Relaxed structures: Ca3N2

In Ca3N2, every Ca atom was replaced by Zn, Sr, Cd or Ba. Each began in the structure of Ca3N2, and the atoms and the lattice relaxed within its symmetry.

Ca3N2 (C2/m), relaxed in r2SCAN (VASP):
{"group": "C2/m", "cell": {"a": 14.914, "b": 3.787, "c": 9.321, "beta": 100.47}, "sites": [["Ca", "2a", 0, 0, 0], ["Ca", "4i", 0.0302, 0, 0.6596], ["Ca", "4i", 0.1268, 0.5, 0.2787], ["Ca", "4i", 0.1722, 0.5, 0.9656], ["Ca", "4i", 0.2095, 0.5, 0.6212], ["N", "4i", 0.0308, 0.5, 0.8118], ["N", "4i", 0.1408, 0, 0.4878], ["N", "4i", 0.1827, 0, 0.1308]]}

Ca3N2 (C2/m), relaxed in PBEsol (Quantum ESPRESSO):
{"group": "C2/m", "cell": {"a": 14.822, "b": 3.741, "c": 9.234, "beta": 100.45}, "sites": [["Ca", "2a", 0, 0, 0], ["Ca", "4i", 0.0309, 0, 0.6597], ["Ca", "4i", 0.1265, 0.5, 0.2784], ["Ca", "4i", 0.1722, 0.5, 0.9649], ["Ca", "4i", 0.2101, 0.5, 0.6212], ["N", "4i", 0.0306, 0.5, 0.8121], ["N", "4i", 0.1412, 0, 0.4876], ["N", "4i", 0.1823, 0, 0.1306]]}

Zn3N2 (C2/m), unstable to distortion according to a learned potential, relaxed in r2SCAN (VASP):
{"group": "C2/m", "cell": {"a": 13.468, "b": 3.183, "c": 7.91, "beta": 102.91}, "sites": [["N", "4i", 0.0283, 0.5, 0.8267], ["N", "4i", 0.127, 0, 0.4924], ["N", "4i", 0.1994, 0, 0.1495], ["Zn", "2a", 0, 0, 0], ["Zn", "4i", 0.0322, 0, 0.6629], ["Zn", "4i", 0.1272, 0.5, 0.2825], ["Zn", "4i", 0.1717, 0.5, 0.9707], ["Zn", "4i", 0.1996, 0.5, 0.6238]]}

Zn3N2 (C2/m), unstable to distortion according to a learned potential, relaxed in PBEsol (Quantum ESPRESSO):
{"group": "C2/m", "cell": {"a": 13.397, "b": 3.164, "c": 7.866, "beta": 102.73}, "sites": [["N", "4i", 0.028, 0.5, 0.8269], ["N", "4i", 0.1268, 0, 0.4908], ["N", "4i", 0.1999, 0, 0.1499], ["Zn", "2a", 0, 0, 0], ["Zn", "4i", 0.0325, 0, 0.6626], ["Zn", "4i", 0.1277, 0.5, 0.2811], ["Zn", "4i", 0.1715, 0.5, 0.9688], ["Zn", "4i", 0.2002, 0.5, 0.6223]]}

Sr3N2 (C2/m), relaxed in r2SCAN (VASP):
{"group": "C2/m", "cell": {"a": 15.933, "b": 4.064, "c": 10.081, "beta": 100.65}, "sites": [["N", "4i", 0.0296, 0.5, 0.8102], ["N", "4i", 0.1418, 0, 0.4879], ["N", "4i", 0.1802, 0, 0.1279], ["Sr", "2a", 0, 0, 0], ["Sr", "4i", 0.0274, 0, 0.6579], ["Sr", "4i", 0.1283, 0.5, 0.2738], ["Sr", "4i", 0.1723, 0.5, 0.9614], ["Sr", "4i", 0.2088, 0.5, 0.6186]]}

Sr3N2 (C2/m), relaxed in PBEsol (Quantum ESPRESSO):
{"group": "C2/m", "cell": {"a": 15.803, "b": 4.009, "c": 9.978, "beta": 100.63}, "sites": [["N", "4i", 0.0295, 0.5, 0.8107], ["N", "4i", 0.142, 0, 0.4874], ["N", "4i", 0.1799, 0, 0.1281], ["Sr", "2a", 0, 0, 0], ["Sr", "4i", 0.0278, 0, 0.6579], ["Sr", "4i", 0.128, 0.5, 0.2736], ["Sr", "4i", 0.1724, 0.5, 0.9607], ["Sr", "4i", 0.2092, 0.5, 0.6188]]}

Cd3N2 (C2/m), unstable to distortion according to a learned potential, relaxed in r2SCAN (VASP):
{"group": "C2/m", "cell": {"a": 15.219, "b": 3.492, "c": 8.817, "beta": 101.56}, "sites": [["Cd", "2a", 0, 0, 0], ["Cd", "4i", 0.0377, 0, 0.6612], ["Cd", "4i", 0.126, 0.5, 0.2827], ["Cd", "4i", 0.1707, 0.5, 0.9628], ["Cd", "4i", 0.2051, 0.5, 0.625], ["N", "4i", 0.0275, 0.5, 0.8284], ["N", "4i", 0.129, 0, 0.4837], ["N", "4i", 0.1965, 0, 0.1478]]}

Cd3N2 (C2/m), unstable to distortion according to a learned potential, relaxed in PBEsol (Quantum ESPRESSO):
{"group": "C2/m", "cell": {"a": 15.174, "b": 3.453, "c": 8.747, "beta": 101.53}, "sites": [["Cd", "2a", 0, 0, 0], ["Cd", "4i", 0.0384, 0, 0.6609], ["Cd", "4i", 0.1259, 0.5, 0.2827], ["Cd", "4i", 0.1705, 0.5, 0.9624], ["Cd", "4i", 0.2052, 0.5, 0.6249], ["N", "4i", 0.0273, 0.5, 0.8292], ["N", "4i", 0.1283, 0, 0.4823], ["N", "4i", 0.197, 0, 0.1487]]}

Ba3N2 (C2/m), relaxed in r2SCAN (VASP):
{"group": "C2/m", "cell": {"a": 17.612, "b": 4.016, "c": 12.801, "beta": 107.54}, "sites": [["Ba", "2a", 0, 0, 0], ["Ba", "4i", 0.0153, 0, 0.308], ["Ba", "4i", 0.1625, 0.5, 0.921], ["Ba", "4i", 0.166, 0.5, 0.2161], ["Ba", "4i", 0.1741, 0.5, 0.5357], ["N", "4i", 0.0121, 0.5, 0.1792], ["N", "4i", 0.1721, 0, 0.406], ["N", "4i", 0.1723, 0, 0.0598]]}

Ba3N2 (C2/m), relaxed in PBEsol (Quantum ESPRESSO):
{"group": "C2/m", "cell": {"a": 17.438, "b": 3.98, "c": 12.705, "beta": 107.59}, "sites": [["Ba", "2a", 0, 0, 0], ["Ba", "4i", 0.0152, 0, 0.308], ["Ba", "4i", 0.1623, 0.5, 0.9182], ["Ba", "4i", 0.1675, 0.5, 0.2157], ["Ba", "4i", 0.1731, 0.5, 0.5352], ["N", "4i", 0.0131, 0.5, 0.1784], ["N", "4i", 0.172, 0, 0.058], ["N", "4i", 0.1722, 0, 0.4044]]}

Cd3N2 (C2/m), held on the lattice of Ca3N2, relaxed in r2SCAN (VASP):
{"group": "C2/m", "cell": {"a": 14.912, "b": 3.787, "c": 9.321, "beta": 100.46}, "sites": [["Cd", "2a", 0, 0, 0], ["Cd", "4i", 0.0146, 0, 0.662], ["Cd", "4i", 0.1413, 0.5, 0.2329], ["Cd", "4i", 0.1671, 0.5, 0.915], ["Cd", "4i", 0.1945, 0.5, 0.5925], ["N", "4i", 0.0184, 0.5, 0.8297], ["N", "4i", 0.1251, 0, 0.5086], ["N", "4i", 0.1984, 0, 0.1474]]}

Cd3N2 (C2/m), held on the lattice of Ca3N2, relaxed in PBEsol (Quantum ESPRESSO):
{"group": "C2/m", "cell": {"a": 14.821, "b": 3.741, "c": 9.234, "beta": 100.45}, "sites": [["Cd", "2a", 0, 0, 0], ["Cd", "4i", 0.0135, 0, 0.6627], ["Cd", "4i", 0.1425, 0.5, 0.233], ["Cd", "4i", 0.1661, 0.5, 0.9109], ["Cd", "4i", 0.1942, 0.5, 0.5903], ["N", "4i", 0.0176, 0.5, 0.8322], ["N", "4i", 0.1232, 0, 0.5094], ["N", "4i", 0.2009, 0, 0.1528]]}
